Relaxed structures: Si3CGe2

A uniaxial stress strained Si3CGe2 along [010]. Positive strain is tensile. Indices refer to the conventional cell of the ordered crystal (Imm2). The atoms and the rest of the lattice relaxed, so that the only stress is the imposed one.

Si3CGe2 (Imm2), -2% uniaxial strain along [010], relaxed in PBE (GPAW):
{"group": "Imm2", "cell": {"a": 3.639, "b": 10.808, "c": 5.252}, "sites": [["C", "2b", 0, 0.5, 0.2485], ["Ge", "4d", 0, 0.1624, 0.2479], ["Si", "2a", 0, 0, 0.9365], ["Si", "4d", 0, 0.3576, 0.0346]]}

Si3CGe2 (Imm2), -1% uniaxial strain along [010], relaxed in PBE (GPAW):
{"group": "Imm2", "cell": {"a": 3.64, "b": 10.918, "c": 5.23}, "sites": [["C", "2b", 0, 0.5, 0.752], ["Ge", "4d", 0, 0.1628, 0.7527], ["Si", "2a", 0, 0, 0.0626], ["Si", "4d", 0, 0.3578, 0.965]]}

Si3CGe2 (Imm2), +1% uniaxial strain along [010], relaxed in PBE (GPAW):
{"group": "Imm2", "cell": {"a": 3.639, "b": 11.139, "c": 5.187}, "sites": [["C", "2b", 0, 0.5, 0.753], ["Ge", "4d", 0, 0.1637, 0.754], ["Si", "2a", 0, 0, 0.0609], ["Si", "4d", 0, 0.3582, 0.9641]]}

Si3CGe2 (Imm2), +2% uniaxial strain along [010], relaxed in PBE (GPAW):
{"group": "Imm2", "cell": {"a": 3.638, "b": 11.249, "c": 5.165}, "sites": [["C", "2b", 0, 0.5, 0.7535], ["Ge", "4d", 0, 0.1641, 0.7546], ["Si", "2a", 0, 0, 0.0601], ["Si", "4d", 0, 0.3584, 0.9636]]}

Si3CGe2 (Imm2), +2% uniaxial strain along [010], other dimensions held, relaxed in PBE (GPAW):
{"group": "Imm2", "cell": {"a": 3.64, "b": 11.249, "c": 5.208}, "sites": [["C", "2b", 0, 0.5, 0.2459], ["Ge", "4d", 0, 0.1639, 0.2458], ["Si", "2a", 0, 0, 0.9399], ["Si", "4d", 0, 0.3583, 0.0363]]}
